Crystal record: Cr3Ni (Pm-3n)

The starting structure is a calculated one from the Alexandria database (agm002145211).

r2SCAN: meta-GGA DFT (VASP), gave the structure
PBEsol: plane-wave DFT (VASP), relaxed for itself
PET-OMat-S: machine-learned potential, relaxed for itself
MS-PBEl: meta-GGA DFT (VASP), relaxed for itself

Computing times, on virtual CPUs of a shared Intel Xeon server
Method | k-points | One run
r2SCAN (VASP) | 9×9×9 | 3.1 min on 1 CPU
PBEsol (VASP) | 9×9×9 | 80 s on 1 CPU
MS-PBEl (VASP) | 9×9×9 | 2.2 min on 2 CPUs
r2SCAN+rVV10 (VASP) | 9×9×9 | 3.3 min on 2 CPUs
PET-OMat-S | n/a | under 1 s on 1 CPU
One run is the wall time to compute the 8-atom cell from scratch, at fixed geometry with those k-points, plus any analysis of its bands, orbitals and charges, which differs between methods.

The properties listed below are for a state with no moment on Cr or Ni. Optical values are for the mean permittivity over polarisations, from direct transitions, broadened by 0.1 eV or more, and lack excitons, local fields and phonons. They have a k-mesh of their own (14×14×14), which can leave them a few per cent off. Free electrons have Gaussian fillings of 0.2 eV here, and an assumed damping of 0.1 eV. In tests on known metals, the reflectance of orange or red light was typically 5 points off, but up to 30 in coloured ones such as copper and gold. In tests on known crystals, the index and extinction at 193 nm were typically 0.1 off, and at times 0.6. MS-PBEl is a meta-GGA “made simple”, meant for molecules on metals. The density of states is a broadened average over interpolated bands, and can be 20% or more from the value at the Fermi level itself.

The crystal is cubic (Pm-3n). Its primitive cell in POSCAR format:
Cr3Ni
1.0
-4.4476 0 0
0 -4.4476 0
0 0 4.4476
Cr Ni
6 2
Direct
0.25 0 0.5
0.75 0 0.5
0.5 0.75 0
0.5 0.25 0
0 0.5 0.75
0 0.5 0.25
0 0 0
0.5 0.5 0.5

Property | Method and value
Formation energy (eV/atom) | r2SCAN gives 0.309, PBEsol gives 0.052, PET-OMat-S gives 0.080, MS-PBEl gives 0.220
Volume per atom (Å³) | r2SCAN gives 11.00, PBEsol gives 10.94, PET-OMat-S gives 11.31, MS-PBEl gives 10.95
Reflectance at 589 nm (%) | r2SCAN gives 71.1, PBEsol gives 71.4, MS-PBEl gives 70.7
Refractive index at 589 nm | r2SCAN gives 3.53, PBEsol gives 3.38, MS-PBEl gives 3.53
Extinction coefficient at 193 nm | r2SCAN gives 2.44, PBEsol gives 2.34, MS-PBEl gives 2.43
Bulk modulus (GPa) | PBEsol gives 271, PET-OMat-S gives 215
Density of states at E_F (states/eV per atom) | r2SCAN gives 1.40, PBEsol gives 1.44, MS-PBEl gives 1.40
Shear modulus (GPa) | PBEsol gives 119, PET-OMat-S gives 87

It has no band gap in r2SCAN, and the states at the Fermi level are mainly Cr d and Ni d.

At 0 K, PBEsol finds no imaginary vibration at the zone centre. In r2SCAN it is unstable against its elements.